Computed properties of FeCo2Mg4 (I4/mmm)

FeCo2Mg4 was derived from FeCo2Al4 (I4/mmm) by replacing Al by Mg.

Method
PBEsol: plane-wave DFT (our DFT code), gave the structure
MACE-MPA-0: machine-learned potential, relaxed for itself
r2SCAN: meta-GGA DFT (our DFT code), relaxed for itself

Computing times, on virtual CPUs of a shared AMD EPYC server
Method | k-points | One run
PBEsol (our DFT code) | 9×9×9 | 68 s on 1 CPU
r2SCAN (our DFT code) | 9×9×9 | 65 s on 1 CPU
MACE-MPA-0 | n/a | under 1 s on 1 CPU
PBEsol+DMFT (w2dynamics) | 10×10×10 | not given
One run is the wall time to compute the 7-atom cell from scratch, at fixed geometry with those k-points, plus any analysis of its bands, orbitals and charges, which differs between methods. DMFT's k-points and times are for primitive cells, which can have fewer atoms, and one run covers its bands and all the iterations of its loop.

A machine-learned potential finds that this structure, once disturbed, distorts and gains at least 52 meV per atom. The density of states is a broadened average over interpolated bands, and can be 20% or more from the value at the Fermi level itself. Bulk FeCo2Mg4 was computed with parallel spins. At its relaxed geometry under PBEsol, the lower of two antiparallel starts ends within 15 meV per magnetic atom, so the true order is left open.

Structure
The crystal is tetragonal, I4/mmm (No. 139), with a = 5.944 Å, c = 6.293 Å. Its sites are Mg 8f (1/4, 1/4, 1/4); Fe 2a (0, 0, 0); Co 4c (0, 1/2, 0).

Properties
Property | Method and value
Formation energy (eV/atom) | PBEsol gives 0.378, MACE-MPA-0 gives 0.269
Spin moment per atom (μB) | PBEsol gives 0.49, r2SCAN gives 0.83
Volume per atom (Å³) | PBEsol gives 15.88, MACE-MPA-0 gives 16.58
Bulk modulus (GPa) | PBEsol gives 63, MACE-MPA-0 gives 66
Density of states at E_F (states/eV per atom) | PBEsol gives 1.18, r2SCAN gives 0.31
Shear modulus (GPa) | PBEsol gives 30, MACE-MPA-0 gives 30

It has no band gap in PBEsol, and the states at the Fermi level are mainly Co d and Fe d. Local-orbital PBEsol in the program CP2K has no result, as it didn't converge within the allowed steps. The hybrid HSE06 in our DFT code has no result, as its electronic state failed the program's own checks. Dynamical mean-field theory (PBEsol+DMFT in w2dynamics; U = 7.3 eV and J = 0.88 eV on Co d; U = 6.6 eV and J = 0.82 eV on Fe d) describes the paramagnet at 600 K. Such results depend on U and J. The paramagnet is a bad metal, in which d electrons of Fe scatter too strongly to form quasiparticles, so it has no mass enhancement. It has unscreened d moments of up to 2.0 μB.

Stability
At 0 K, PBEsol finds it unstable, with imaginary vibration at the zone centre (down to 113i cm⁻¹). In PBEsol it is unstable against its elements.